Computed properties of InGa4AlP6 (R3)

The starting structure is that of GaP (P6_3mc), with 1/6 of the Ga replaced by Al and 1/6 of the Ga replaced by In in one ordered arrangement.

Method
PBEsol: plane-wave DFT (our DFT code), gave the structure
G0W0@PBEsol: many-body GW (VASP), at the PBEsol geometry
MACE-MPA-0: machine-learned potential, relaxed for itself

Computing times, on virtual CPUs of a shared Intel Xeon (Granite Rapids) server
Method | k-points | One run
PBEsol (our DFT code) | 4×4×4 | 89 s on 1 CPU
r2SCAN+D3(BJ) (our DFT code) | 4×4×4 | 47 s on 1 CPU
HSE06@PBE (GPAW) | 3×3×3 | not given
G0W0@PBEsol (VASP) | 2×2×2 | not given
MACE-MPA-0 | n/a | under 1 s on 1 CPU
One run is the wall time to compute the 12-atom cell from scratch, at fixed geometry with those k-points, plus any analysis of its bands, orbitals and charges, which differs between methods.

The G0W0@PBEsol gap is rough, as its k-mesh is coarse. The formation energy's elemental references include orthorhombic P. The hardness isn't simulated, but is estimated as 0.151 times the shear modulus, by Teter's empirical rule. In tests on known covalent crystals, that was typically within 20% of the measured hardness, and at times 50% off. It leaves out the hardening of real samples by alloying, dopants and other defects.

Properties
Property | PBEsol | G0W0@PBEsol | MACE-MPA-0
Band gap (eV) | 1.23 | 2.06 | n/a
Formation energy (eV/atom) | −0.387 | n/a | −0.414
Volume per atom (Å³) | 20.97 | n/a | 21.87
Bulk modulus (GPa) | 81 | n/a | 81
Vickers hardness estimate (GPa) | 7.0 | n/a | 6.1

In PBEsol the gap is direct; the valence edge is mainly P p; the conduction edge is mainly Ga s and P s.

Stability
At 0 K, PBEsol finds no imaginary vibration at the zone centre.

Structure
Trigonal, R3 (No. 146, hexagonal axes), with a = 6.734 Å, c = 19.222 Å
Al 3a (0, 0, 0.5020)
P 3a (0, 0, 0.0401), 9b (0.0161, 0.3296, 0.2104), 3a (0, 0, 0.7029), 3a (0, 0, 0.3778)
Ga 3a (0, 0, 0.1644), 9b (0.0001, 0.3290, 0.3333)
In 3a (0, 0, 0.8336)